Computed properties of Cs2SnZn2Te4 (C2/m)

The starting structure is a calculated one from the Alexandria database (agm004559155).

Our DFT code relaxed the cell in HSE06, with our DFT code's soft PAW datasets, plane waves to 420 eV, Gaussian smearing of 0.02 eV, and energies, forces and stresses corrected to twice the k-points along each axis by r2SCAN's change. A copy was also relaxed with r2SCAN (our DFT code) and r2SCAN+SOC (our DFT code).

Computing times, on virtual CPUs of a shared AMD EPYC server
Method | k-points | One run
HSE06 (our DFT code) | 4×4×2 | 59 s on 2 CPUs
r2SCAN (our DFT code) | 5×5×3 | 1.8 min on 1 CPU
SCAN+rVV10 (VASP) | 5×5×3 | not given
r2SCAN+SOC (our DFT code) | 5×5×3 | 64 s on 4 CPUs
HISS (our DFT code) | 4×4×2 | 62 s on 2 CPUs
One run is the wall time to compute the 9-atom cell from scratch, at fixed geometry with those k-points, plus any analysis of its bands, orbitals and charges, which differs between methods. Semilocal runs correct the energies, forces and stresses of HSE06 (our DFT code) and HISS (our DFT code) for a coarse k-mesh, and a single run's time leaves them out.

The HSE06 k-mesh is coarse, which can put its gap about 0.05 eV off.

Band gap (eV): HSE06 gives 1.01, r2SCAN gives 0.63, r2SCAN+SOC gives 0.60
Formation energy (eV/atom): HSE06 gives −0.761, r2SCAN gives −0.775, r2SCAN+SOC gives −0.766
Volume per atom (Å³): HSE06 gives 36.64, r2SCAN gives 36.45, r2SCAN+SOC gives 36.46
Harmonic-mean hole mass (m_e): r2SCAN gives 0.78, r2SCAN+SOC gives 0.82

In HSE06 the gap is indirect. Local-orbital LDA in the program SIESTA disagrees on the volume per atom, giving 33.36 Å³.

At 0 K, HSE06 finds no imaginary vibration at the zone centre.

The crystal is monoclinic (C2/m). Its primitive cell in JSON:
{"lattice_angstrom": [[0.0, -4.5454, 0.0], [-8.5506, 2.2727, -0.0003], [2.9287, 0.0, -8.4842]], "species": ["Zn", "Zn", "Sn", "Te", "Te", "Te", "Te", "Cs", "Cs"], "fractional": [[0.6705, 0.341, 0.9724], [0.3295, 0.659, 0.0276], [0.0, 0.0, 0.0], [0.7988, 0.5976, 0.8444], [0.2012, 0.4024, 0.1556], [0.5223, 0.0446, 0.7669], [0.4777, 0.9554, 0.2331], [0.8696, 0.7392, 0.4526], [0.1304, 0.2608, 0.5474]]}